Relaxed structures: W2Mo2S7Se

In W2Mo2S7Se, every Mo atom was replaced by Ti, Zr, Ta or Re. Each began in the structure of W2Mo2S7Se, and the atoms and the lattice relaxed within its symmetry.

W2Ti2S7Se (P3m1), relaxed in rVV10:
{"group": "P3m1", "cell": {"a": 3.299, "c": 24.773}, "sites": [["S", "1a", 0, 0, 0.0591], ["S", "1a", 0, 0, 0.5643], ["S", "1a", 0, 0, 0.6877], ["S", "1c", "2/3", "1/3", 0.3161], ["S", "1c", "2/3", "1/3", 0.4416], ["S", "1c", "2/3", "1/3", 0.8104], ["S", "1c", "2/3", "1/3", 0.9358], ["Se", "1a", 0, 0, 0.1887], ["Ti", "1c", "2/3", "1/3", 0.1184], ["Ti", "1c", "2/3", "1/3", 0.626], ["W", "1a", 0, 0, 0.3789], ["W", "1a", 0, 0, 0.8731]]}

W2Ti2S7Se (P3m1), relaxed in HSE06+D3(BJ):
{"group": "P3m1", "cell": {"a": 3.206, "c": 23.789}, "sites": [["S", "1a", 0, 0, 0.058], ["S", "1a", 0, 0, 0.5626], ["S", "1a", 0, 0, 0.6891], ["S", "1c", "2/3", "1/3", 0.3136], ["S", "1c", "2/3", "1/3", 0.4424], ["S", "1c", "2/3", "1/3", 0.8093], ["S", "1c", "2/3", "1/3", 0.938], ["Se", "1a", 0, 0, 0.1902], ["Ti", "1c", "2/3", "1/3", 0.1193], ["Ti", "1c", "2/3", "1/3", 0.6259], ["W", "1a", 0, 0, 0.378], ["W", "1a", 0, 0, 0.8737]]}

W2Zr2S7Se (P3m1), relaxed in rVV10:
{"group": "P3m1", "cell": {"a": 3.411, "c": 24.958}, "sites": [["S", "1a", 0, 0, 0.0553], ["S", "1a", 0, 0, 0.5604], ["S", "1a", 0, 0, 0.6913], ["S", "1c", "2/3", "1/3", 0.3175], ["S", "1c", "2/3", "1/3", 0.4394], ["S", "1c", "2/3", "1/3", 0.8123], ["S", "1c", "2/3", "1/3", 0.9342], ["Se", "1a", 0, 0, 0.1927], ["W", "1a", 0, 0, 0.3785], ["W", "1a", 0, 0, 0.8733], ["Zr", "1c", "2/3", "1/3", 0.1192], ["Zr", "1c", "2/3", "1/3", 0.6259]]}

W2Zr2S7Se (P3m1), relaxed in HSE06+D3(BJ):
{"group": "P3m1", "cell": {"a": 3.316, "c": 24.022}, "sites": [["S", "1a", 0, 0, 0.054], ["S", "1a", 0, 0, 0.5585], ["S", "1a", 0, 0, 0.6929], ["S", "1c", "2/3", "1/3", 0.3155], ["S", "1c", "2/3", "1/3", 0.4402], ["S", "1c", "2/3", "1/3", 0.8113], ["S", "1c", "2/3", "1/3", 0.9359], ["Se", "1a", 0, 0, 0.1945], ["W", "1a", 0, 0, 0.3779], ["W", "1a", 0, 0, 0.8736], ["Zr", "1c", "2/3", "1/3", 0.1198], ["Zr", "1c", "2/3", "1/3", 0.6257]]}

W2Ta2S7Se (P3m1), relaxed in r2SCAN+D3(BJ):
{"group": "P3m1", "cell": {"a": 3.259, "c": 24.799}, "sites": [["S", "1a", 0, 0, 0.0575], ["S", "1a", 0, 0, 0.5625], ["S", "1a", 0, 0, 0.6891], ["S", "1c", "2/3", "1/3", 0.3164], ["S", "1c", "2/3", "1/3", 0.4397], ["S", "1c", "2/3", "1/3", 0.812], ["S", "1c", "2/3", "1/3", 0.9353], ["Se", "1a", 0, 0, 0.1901], ["Ta", "1c", "2/3", "1/3", 0.1198], ["Ta", "1c", "2/3", "1/3", 0.6258], ["W", "1a", 0, 0, 0.378], ["W", "1a", 0, 0, 0.8736]]}

W2Ta2S7Se (P3m1), relaxed in rVV10:
{"group": "P3m1", "cell": {"a": 3.304, "c": 24.962}, "sites": [["S", "1a", 0, 0, 0.0567], ["S", "1a", 0, 0, 0.5621], ["S", "1a", 0, 0, 0.6897], ["S", "1c", "2/3", "1/3", 0.3161], ["S", "1c", "2/3", "1/3", 0.4406], ["S", "1c", "2/3", "1/3", 0.8112], ["S", "1c", "2/3", "1/3", 0.9356], ["Se", "1a", 0, 0, 0.1909], ["Ta", "1c", "2/3", "1/3", 0.1195], ["Ta", "1c", "2/3", "1/3", 0.6259], ["W", "1a", 0, 0, 0.3783], ["W", "1a", 0, 0, 0.8734]]}

W2Ta2S7Se (P3m1), relaxed in HSE06+D3(BJ):
{"group": "P3m1", "cell": {"a": 3.211, "c": 23.898}, "sites": [["S", "1a", 0, 0, 0.0552], ["S", "1a", 0, 0, 0.5599], ["S", "1a", 0, 0, 0.6916], ["S", "1c", "2/3", "1/3", 0.3137], ["S", "1c", "2/3", "1/3", 0.4417], ["S", "1c", "2/3", "1/3", 0.8098], ["S", "1c", "2/3", "1/3", 0.9377], ["Se", "1a", 0, 0, 0.1931], ["Ta", "1c", "2/3", "1/3", 0.1202], ["Ta", "1c", "2/3", "1/3", 0.6257], ["W", "1a", 0, 0, 0.3777], ["W", "1a", 0, 0, 0.8738]]}

W2Re2S7Se (P3m1), unstable to distortion according to a learned potential, relaxed in r2SCAN+D3(BJ):
{"group": "P3m1", "cell": {"a": 3.181, "c": 24.77}, "sites": [["Re", "1c", "2/3", "1/3", 0.1185], ["Re", "1c", "2/3", "1/3", 0.6257], ["S", "1a", 0, 0, 0.0588], ["S", "1a", 0, 0, 0.5648], ["S", "1a", 0, 0, 0.6867], ["S", "1c", "2/3", "1/3", 0.3167], ["S", "1c", "2/3", "1/3", 0.4426], ["S", "1c", "2/3", "1/3", 0.8091], ["S", "1c", "2/3", "1/3", 0.9348], ["Se", "1a", 0, 0, 0.1907], ["W", "1a", 0, 0, 0.3797], ["W", "1a", 0, 0, 0.8719]]}

W2Re2S7Se (P3m1), unstable to distortion according to a learned potential, relaxed in rVV10:
{"group": "P3m1", "cell": {"a": 3.224, "c": 25.017}, "sites": [["Re", "1c", "2/3", "1/3", 0.1176], ["Re", "1c", "2/3", "1/3", 0.6259], ["S", "1a", 0, 0, 0.0574], ["S", "1a", 0, 0, 0.5643], ["S", "1a", 0, 0, 0.6876], ["S", "1c", "2/3", "1/3", 0.3169], ["S", "1c", "2/3", "1/3", 0.4436], ["S", "1c", "2/3", "1/3", 0.8084], ["S", "1c", "2/3", "1/3", 0.935], ["Se", "1a", 0, 0, 0.1913], ["W", "1a", 0, 0, 0.3803], ["W", "1a", 0, 0, 0.8717]]}

W2Re2S7Se (P3m1), unstable to distortion according to a learned potential, relaxed in HSE06+D3(BJ):
{"group": "P3m1", "cell": {"a": 3.105, "c": 24.031}, "sites": [["Re", "1c", "2/3", "1/3", 0.1184], ["Re", "1c", "2/3", "1/3", 0.6258], ["S", "1a", 0, 0, 0.056], ["S", "1a", 0, 0, 0.5613], ["S", "1a", 0, 0, 0.6903], ["S", "1c", "2/3", "1/3", 0.314], ["S", "1c", "2/3", "1/3", 0.4446], ["S", "1c", "2/3", "1/3", 0.807], ["S", "1c", "2/3", "1/3", 0.9375], ["Se", "1a", 0, 0, 0.1937], ["W", "1a", 0, 0, 0.3793], ["W", "1a", 0, 0, 0.8722]]}

W2Zr2S7Se (P3m1), held on the lattice of W2Mo2S7Se, relaxed in r2SCAN+D3(BJ):
{"group": "P3m1", "cell": {"a": 3.183, "c": 24.927}, "sites": [["S", "1a", 0, 0, 0.0524], ["S", "1a", 0, 0, 0.559], ["S", "1a", 0, 0, 0.6931], ["S", "1c", "2/3", "1/3", 0.3169], ["S", "1c", "2/3", "1/3", 0.4414], ["S", "1c", "2/3", "1/3", 0.8106], ["S", "1c", "2/3", "1/3", 0.9351], ["Se", "1a", 0, 0, 0.1952], ["W", "1a", 0, 0, 0.3792], ["W", "1a", 0, 0, 0.8729], ["Zr", "1c", "2/3", "1/3", 0.1181], ["Zr", "1c", "2/3", "1/3", 0.6261]]}

W2Zr2S7Se (P3m1), held on the lattice of W2Mo2S7Se, relaxed in rVV10:
{"group": "P3m1", "cell": {"a": 3.23, "c": 25.093}, "sites": [["S", "1a", 0, 0, 0.0508], ["S", "1a", 0, 0, 0.559], ["S", "1a", 0, 0, 0.6936], ["S", "1c", "2/3", "1/3", 0.3174], ["S", "1c", "2/3", "1/3", 0.4428], ["S", "1c", "2/3", "1/3", 0.8096], ["S", "1c", "2/3", "1/3", 0.935], ["Se", "1a", 0, 0, 0.1963], ["W", "1a", 0, 0, 0.3801], ["W", "1a", 0, 0, 0.8723], ["Zr", "1c", "2/3", "1/3", 0.1168], ["Zr", "1c", "2/3", "1/3", 0.6263]]}

W2Zr2S7Se (P3m1), held on the lattice of W2Mo2S7Se, relaxed in HSE06+D3(BJ):
{"group": "P3m1", "cell": {"a": 3.13, "c": 23.987}, "sites": [["S", "1a", 0, 0, 0.049], ["S", "1a", 0, 0, 0.5567], ["S", "1a", 0, 0, 0.6957], ["S", "1c", "2/3", "1/3", 0.3149], ["S", "1c", "2/3", "1/3", 0.4443], ["S", "1c", "2/3", "1/3", 0.8078], ["S", "1c", "2/3", "1/3", 0.9372], ["Se", "1a", 0, 0, 0.1986], ["W", "1a", 0, 0, 0.3797], ["W", "1a", 0, 0, 0.8725], ["Zr", "1c", "2/3", "1/3", 0.1173], ["Zr", "1c", "2/3", "1/3", 0.6262]]}
